Relaxed structures: MnO

One point defect at a time was put into MnO: O vacancy; Mn vacancy; O interstitial. The perfect cell has 28 atoms. Its lattice was held, and the atoms relaxed.

A neutral O vacancy in MnO (R-3m), 28-atom cell, spin-polarized, relaxed in r2SCAN (VASP):
{"group": "R-3", "cell": {"a": 8.338, "c": 15.008}, "sites": [["Mn", "6c", 0, 0, 0.2508], ["Mn", "18f", 0.0462, 0.2313, 0.4192], ["Mn", "18f", 0.0497, 0.2395, 0.9172], ["O", "3a", 0, 0, 0], ["O", "18f", 0.046, 0.2385, 0.6671], ["O", "18f", 0.0504, 0.2408, 0.1666]]}

A neutral Mn vacancy in MnO (R-3m), 28-atom cell, spin-polarized, relaxed in r2SCAN (VASP):
{"group": "R-3", "cell": {"a": 8.338, "c": 15.008}, "sites": [["Mn", "3b", 0, 0, 0.5], ["Mn", "18f", 0.0515, 0.2341, 0.1616], ["Mn", "18f", 0.0536, 0.2464, 0.6688], ["O", "6c", 0, 0, 0.2443], ["O", "18f", 0.0394, 0.2358, 0.4153], ["O", "18f", 0.0424, 0.2573, 0.9058]]}

A neutral O interstitial in MnO (R-3m), 28-atom cell, spin-polarized, relaxed in r2SCAN (VASP):
{"group": "R3", "cell": {"a": 8.338, "c": 15.008}, "sites": [["Mn", "3a", 0, 0, 0.355], ["Mn", "3a", 0, 0, 0.8537], ["Mn", "9b", 0.0404, 0.2325, 0.5246], ["Mn", "9b", 0.0484, 0.2417, 0.0219], ["Mn", "9b", 0.1381, 0.7057, 0.858], ["Mn", "9b", 0.1498, 0.7193, 0.3605], ["O", "3a", 0, 0, 0.1451], ["O", "3a", 0, 0, 0.6102], ["O", "3a", 0, 0, 0.9814], ["O", "9b", 0.0302, 0.2322, 0.2733], ["O", "9b", 0.0548, 0.2436, 0.7751], ["O", "9b", 0.0846, 0.7172, 0.5943], ["O", "9b", 0.1479, 0.7265, 0.1047]]}

A neutral O interstitial in MnO (R-3m), 28-atom cell, spin-polarized, relaxed in PBEsol (VASP):
{"group": "R3", "cell": {"a": 8.323, "c": 14.567}, "sites": [["Mn", "3a", 0, 0, 0.3603], ["Mn", "3a", 0, 0, 0.8363], ["Mn", "9b", 0.0371, 0.2379, 0.5333], ["Mn", "9b", 0.0559, 0.2378, 0.0167], ["Mn", "9b", 0.1334, 0.6989, 0.8551], ["Mn", "9b", 0.1523, 0.7187, 0.367], ["O", "3a", 0, 0, 0.1361], ["O", "3a", 0, 0, 0.6094], ["O", "3a", 0, 0, 0.9638], ["O", "9b", 0.0105, 0.2156, 0.2718], ["O", "9b", 0.0415, 0.2419, 0.773], ["O", "9b", 0.0704, 0.7156, 0.6008], ["O", "9b", 0.1503, 0.7377, 0.1078]]}
